Crystal record: CuZnCr4S8 (F-43m)

The starting structure is a guess, made by putting other elements into another crystal's structure, and relaxing or resizing it with learned potentials.

How was it computed?
We optimised the atoms and lattice with plane-wave r2SCAN in our DFT code, keeping the symmetry. For comparison we relaxed it with the hybrid HSE06 (our DFT code).

Computing times, on virtual CPUs of a shared AMD EPYC server
Method | k-points | One run
r2SCAN (our DFT code) | 6×6×6 | 2.8 min on 1 CPU
r2SCAN (our DFT code, second run) | 6×6×6 | 90 s on 1 CPU
HSE06 (our DFT code) | 6×6×6 | 98 s on 16 CPUs
HISS (our DFT code) | 6×6×6 | 2.1 min on 16 CPUs
HSE06 (VASP) | 6×6×6 | not given
PBEsol+DMFT (w2dynamics) | 6×6×6 | not given
One run is the wall time to compute the 14-atom cell from scratch, at fixed geometry with those k-points, plus any analysis of its bands, orbitals and charges, which differs between methods. HSE06 (VASP) takes its exact exchange from every second k-point along each axis. DMFT's k-points and times are for primitive cells, which can have fewer atoms, and one run covers its bands and all the iterations of its loop.

The formation energy's elemental references include the S8 molecule. HSE06 tends to make a metal's bands too wide and its moments too large, so a GGA is often nearer to measurement. Bulk CuZnCr4S8 was computed with parallel spins. At its relaxed geometry under PBEsol, the lower of two antiparallel starts ends about 20 meV per magnetic atom higher, and no other order was tried.

Where are the atoms?
The crystal is cubic (F-43m). Its primitive cell in extended XYZ format, in Å:
14
Lattice="0 4.9614 4.9614 4.9614 0 4.9614 4.9614 4.9614 0" pbc="T T T"
S 3.815 6.108 3.815
S 3.815 3.815 6.108
S 6.108 6.108 6.108
S 6.108 3.815 3.815
S 3.646 1.315 3.646
S 3.646 3.646 1.315
S 1.315 1.315 1.315
S 1.315 3.646 3.646
Cr 6.216 3.707 6.216
Cr 6.216 6.216 3.707
Cr 3.707 3.707 3.707
Cr 3.707 6.216 6.216
Cu 0 0 0
Zn 7.442 7.442 7.442

What does the calculation predict?
Property | Method and value
Formation energy (eV/atom) | r2SCAN gives −0.994, HSE06 gives −0.948
Spin moment per atom (μB) | r2SCAN gives 0.79, HSE06 gives 0.79
Volume per atom (Å³) | r2SCAN gives 17.45, HSE06 gives 17.60
Bulk modulus (GPa) | r2SCAN gives 96

It has no band gap in r2SCAN, and the states at the Fermi level are mainly S p and Cr d. It has none in HSE06 or HISS either. The machine-learned potential MACE-MPA-0 disagrees on the formation energy, giving −0.696 eV/atom. Dynamical mean-field theory (PBEsol+DMFT in w2dynamics; U = 4.5 eV and J = 0.7 eV on Cr d; a static U of 3 eV on S p) describes the paramagnet at 600 K. Such results depend on U and J, and some true Mott insulators stay metals. The paramagnet is a bad metal with frozen moments, and no quasiparticles at the Fermi level. It has unscreened d moments of up to 3.0 μB.

What has been measured?
A sample of this composition has been made, with a cell that fits Fd-3m (Sadykhov et al., 1998).

What is known of its stability?
At 0 K, PBEsol in our DFT code finds no imaginary vibration at the zone centre.